Monoclinic Be3ZnO3S from first principles

The starting structure is that of BeO (P4_2/mnm), with 1/4 of the O replaced by S and 1/4 of the Be replaced by Zn in one ordered arrangement.

How was it computed?
Structure relaxed by PBEsol in the program VASP. Also run on that structure: the hybrid HSE06@PBE (GPAW) and rSCAN (VASP). Relaxed separately: the machine-learned potential SevenNet-0.

Computing times, on virtual CPUs of a shared server
Method | k-points | One run
PBEsol (VASP) | 8×12×7 | not given
rSCAN (VASP) | 8×12×7 | not given
HSE06@PBE (GPAW) | 4×7×4 | 10 min on 2 CPUs
SevenNet-0 | n/a | under 1 s on 1 CPU
One run is the wall time to compute the 8-atom cell from scratch, at fixed geometry with those k-points, plus any analysis of its bands, orbitals and charges, which differs between methods.

The formation energy's elemental references include the S8 molecule.

Where are the atoms?
The crystal is monoclinic (Pm). Its primitive cell in extended XYZ format, in Å:
8
Lattice="4.8495 0 -0.0919 0 2.99 0 -0.0931 0 5.4836" pbc="T T T"
Be 1.685 0 3.348
Be 0.706 1.495 1.256
Be 3.266 0 1.707
O 1.36 0 1.753
O 3.874 1.495 1.107
O 3.293 0 3.303
S 1.134 1.495 4.589
Zn 3.707 1.495 4.504

Zn has 3 O at 1.96 to 2.09 and 2 S at 2.28 to 2.57 Å.

What is known of its stability?
At 0 K, SevenNet-0 finds no imaginary vibration in a supercell of 64 atoms.

What does the calculation predict?
Band gap (eV): PBEsol gives 1.40, HSE06@PBE gives 2.57, rSCAN gives 1.96
Formation energy (eV/atom): PBEsol gives −1.919, SevenNet-0 gives −1.861
Volume per atom (Å³): PBEsol gives 9.94, SevenNet-0 gives 10.14
Bulk modulus (GPa): SevenNet-0 gives 104
Harmonic-mean electron mass (m_e): PBEsol gives 0.416

In PBEsol the gap is direct; the valence edge is mainly S p; the conduction edge is mainly Zn s and O s.